Relaxed structures: RhPt2Cu4Ni

Biaxial strain was applied to RhPt2Cu4Ni in the (001) plane. Positive strain is tensile. Indices refer to the conventional cell of the ordered crystal (I4/mmm). The atoms and the rest of the lattice relaxed, so that the only stress is the imposed one.

RhPt2Cu4Ni (I4/mmm), relaxed in r2SCAN+SOC (our DFT code):
{"group": "I4/mmm", "cell": {"a": 5.295, "c": 7.256}, "sites": [["Cu", "8f", 0.25, 0.25, 0.25], ["Ni", "2b", 0, 0, 0.5], ["Pt", "4c", 0, 0.5, 0], ["Rh", "2a", 0, 0, 0]]}

RhPt2Cu4Ni (I4/mmm), relaxed in HSE06 (our DFT code):
{"group": "I4/mmm", "cell": {"a": 5.337, "c": 7.237}, "sites": [["Cu", "8f", 0.25, 0.25, 0.25], ["Ni", "2b", 0, 0, 0.5], ["Pt", "4c", 0, 0.5, 0], ["Rh", "2a", 0, 0, 0]]}

RhPt2Cu4Ni (I4/mmm), relaxed in HISS+SOC (our DFT code):
{"group": "I4/mmm", "cell": {"a": 5.304, "c": 7.28}, "sites": [["Cu", "8f", 0.25, 0.25, 0.25], ["Ni", "2b", 0, 0, 0.5], ["Pt", "4c", 0, 0.5, 0], ["Rh", "2a", 0, 0, 0]]}

RhPt2Cu4Ni (I4/mmm), -0.5% biaxial strain in the (001) plane, relaxed in r2SCAN (our DFT code):
{"group": "I4/mmm", "cell": {"a": 5.288, "c": 7.269}, "sites": [["Cu", "8f", 0.25, 0.25, 0.25], ["Ni", "2b", 0, 0, 0.5], ["Pt", "4c", 0, 0.5, 0], ["Rh", "2a", 0, 0, 0]]}

RhPt2Cu4Ni (I4/mmm), -0.5% biaxial strain in the (001) plane, relaxed in PBEsol (Quantum ESPRESSO):
{"group": "I4/mmm", "cell": {"a": 5.257, "c": 7.232}, "sites": [["Cu", "8f", 0.25, 0.25, 0.25], ["Ni", "2b", 0, 0, 0.5], ["Pt", "4c", 0, 0.5, 0], ["Rh", "2a", 0, 0, 0]]}

RhPt2Cu4Ni (I4/mmm), -0.5% biaxial strain in the (001) plane, relaxed in r2SCAN+SOC (our DFT code):
{"group": "I4/mmm", "cell": {"a": 5.269, "c": 7.313}, "sites": [["Cu", "8f", 0.25, 0.25, 0.25], ["Ni", "2b", 0, 0, 0.5], ["Pt", "4c", 0, 0.5, 0], ["Rh", "2a", 0, 0, 0]]}

RhPt2Cu4Ni (I4/mmm), -0.5% biaxial strain in the (001) plane, relaxed in HSE06 (our DFT code):
{"group": "I4/mmm", "cell": {"a": 5.311, "c": 7.295}, "sites": [["Cu", "8f", 0.25, 0.25, 0.25], ["Ni", "2b", 0, 0, 0.5], ["Pt", "4c", 0, 0.5, 0], ["Rh", "2a", 0, 0, 0]]}

RhPt2Cu4Ni (I4/mmm), -0.5% biaxial strain in the (001) plane, relaxed in HISS+SOC (our DFT code):
{"group": "I4/mmm", "cell": {"a": 5.278, "c": 7.343}, "sites": [["Cu", "8f", 0.25, 0.25, 0.25], ["Ni", "2b", 0, 0, 0.5], ["Pt", "4c", 0, 0.5, 0], ["Rh", "2a", 0, 0, 0]]}

RhPt2Cu4Ni (I4/mmm), -1% biaxial strain in the (001) plane, relaxed in r2SCAN (our DFT code):
{"group": "I4/mmm", "cell": {"a": 5.261, "c": 7.325}, "sites": [["Cu", "8f", 0.25, 0.25, 0.25], ["Ni", "2b", 0, 0, 0.5], ["Pt", "4c", 0, 0.5, 0], ["Rh", "2a", 0, 0, 0]]}

RhPt2Cu4Ni (I4/mmm), -1% biaxial strain in the (001) plane, relaxed in PBEsol (Quantum ESPRESSO):
{"group": "I4/mmm", "cell": {"a": 5.231, "c": 7.289}, "sites": [["Cu", "8f", 0.25, 0.25, 0.25], ["Ni", "2b", 0, 0, 0.5], ["Pt", "4c", 0, 0.5, 0], ["Rh", "2a", 0, 0, 0]]}

RhPt2Cu4Ni (I4/mmm), -1% biaxial strain in the (001) plane, relaxed in r2SCAN+SOC (our DFT code):
{"group": "I4/mmm", "cell": {"a": 5.242, "c": 7.369}, "sites": [["Cu", "8f", 0.25, 0.25, 0.25], ["Ni", "2b", 0, 0, 0.5], ["Pt", "4c", 0, 0.5, 0], ["Rh", "2a", 0, 0, 0]]}

RhPt2Cu4Ni (I4/mmm), -1% biaxial strain in the (001) plane, relaxed in HSE06 (our DFT code):
{"group": "I4/mmm", "cell": {"a": 5.284, "c": 7.352}, "sites": [["Cu", "8f", 0.25, 0.25, 0.25], ["Ni", "2b", 0, 0, 0.5], ["Pt", "4c", 0, 0.5, 0], ["Rh", "2a", 0, 0, 0]]}

RhPt2Cu4Ni (I4/mmm), -1% biaxial strain in the (001) plane, relaxed in HISS+SOC (our DFT code):
{"group": "I4/mmm", "cell": {"a": 5.251, "c": 7.405}, "sites": [["Cu", "8f", 0.25, 0.25, 0.25], ["Ni", "2b", 0, 0, 0.5], ["Pt", "4c", 0, 0.5, 0], ["Rh", "2a", 0, 0, 0]]}

RhPt2Cu4Ni (I4/mmm), -1.5% biaxial strain in the (001) plane, relaxed in r2SCAN (our DFT code):
{"group": "I4/mmm", "cell": {"a": 5.234, "c": 7.381}, "sites": [["Cu", "8f", 0.25, 0.25, 0.25], ["Ni", "2b", 0, 0, 0.5], ["Pt", "4c", 0, 0.5, 0], ["Rh", "2a", 0, 0, 0]]}

RhPt2Cu4Ni (I4/mmm), -1.5% biaxial strain in the (001) plane, relaxed in PBEsol (Quantum ESPRESSO):
{"group": "I4/mmm", "cell": {"a": 5.204, "c": 7.345}, "sites": [["Cu", "8f", 0.25, 0.25, 0.25], ["Ni", "2b", 0, 0, 0.5], ["Pt", "4c", 0, 0.5, 0], ["Rh", "2a", 0, 0, 0]]}

RhPt2Cu4Ni (I4/mmm), -1.5% biaxial strain in the (001) plane, relaxed in r2SCAN+SOC (our DFT code):
{"group": "I4/mmm", "cell": {"a": 5.216, "c": 7.425}, "sites": [["Cu", "8f", 0.25, 0.25, 0.25], ["Ni", "2b", 0, 0, 0.5], ["Pt", "4c", 0, 0.5, 0], ["Rh", "2a", 0, 0, 0]]}

RhPt2Cu4Ni (I4/mmm), -1.5% biaxial strain in the (001) plane, relaxed in HSE06 (our DFT code):
{"group": "I4/mmm", "cell": {"a": 5.257, "c": 7.407}, "sites": [["Cu", "8f", 0.25, 0.25, 0.25], ["Ni", "2b", 0, 0, 0.5], ["Pt", "4c", 0, 0.5, 0], ["Rh", "2a", 0, 0, 0]]}

RhPt2Cu4Ni (I4/mmm), -1.5% biaxial strain in the (001) plane, relaxed in HISS+SOC (our DFT code) (doubtful: the cells may be in different spin or electronic states, so their differences needn't come from the stated change):
{"group": "I4/mmm", "cell": {"a": 5.225, "c": 7.538}, "sites": [["Cu", "8f", 0.25, 0.25, 0.25], ["Ni", "2b", 0, 0, 0.5], ["Pt", "4c", 0, 0.5, 0], ["Rh", "2a", 0, 0, 0]]}

RhPt2Cu4Ni (I4/mmm), -1.5% biaxial strain in the (001) plane, other dimensions held, relaxed in r2SCAN (our DFT code):
{"group": "I4/mmm", "cell": {"a": 5.234, "c": 7.212}, "sites": [["Cu", "8f", 0.25, 0.25, 0.25], ["Ni", "2b", 0, 0, 0.5], ["Pt", "4c", 0, 0.5, 0], ["Rh", "2a", 0, 0, 0]]}

RhPt2Cu4Ni (I4/mmm), -1.5% biaxial strain in the (001) plane, other dimensions held, relaxed in PBEsol (Quantum ESPRESSO):
{"group": "I4/mmm", "cell": {"a": 5.204, "c": 7.176}, "sites": [["Cu", "8f", 0.25, 0.25, 0.25], ["Ni", "2b", 0, 0, 0.5], ["Pt", "4c", 0, 0.5, 0], ["Rh", "2a", 0, 0, 0]]}

RhPt2Cu4Ni (I4/mmm), -1.5% biaxial strain in the (001) plane, other dimensions held, relaxed in r2SCAN+SOC (our DFT code):
{"group": "I4/mmm", "cell": {"a": 5.216, "c": 7.256}, "sites": [["Cu", "8f", 0.25, 0.25, 0.25], ["Ni", "2b", 0, 0, 0.5], ["Pt", "4c", 0, 0.5, 0], ["Rh", "2a", 0, 0, 0]]}

RhPt2Cu4Ni (I4/mmm), -1.5% biaxial strain in the (001) plane, other dimensions held, relaxed in HSE06 (our DFT code):
{"group": "I4/mmm", "cell": {"a": 5.257, "c": 7.237}, "sites": [["Cu", "8f", 0.25, 0.25, 0.25], ["Ni", "2b", 0, 0, 0.5], ["Pt", "4c", 0, 0.5, 0], ["Rh", "2a", 0, 0, 0]]}

RhPt2Cu4Ni (I4/mmm), -1.5% biaxial strain in the (001) plane, other dimensions held, relaxed in HISS+SOC (our DFT code):
{"group": "I4/mmm", "cell": {"a": 5.225, "c": 7.278}, "sites": [["Cu", "8f", 0.25, 0.25, 0.25], ["Ni", "2b", 0, 0, 0.5], ["Pt", "4c", 0, 0.5, 0], ["Rh", "2a", 0, 0, 0]]}
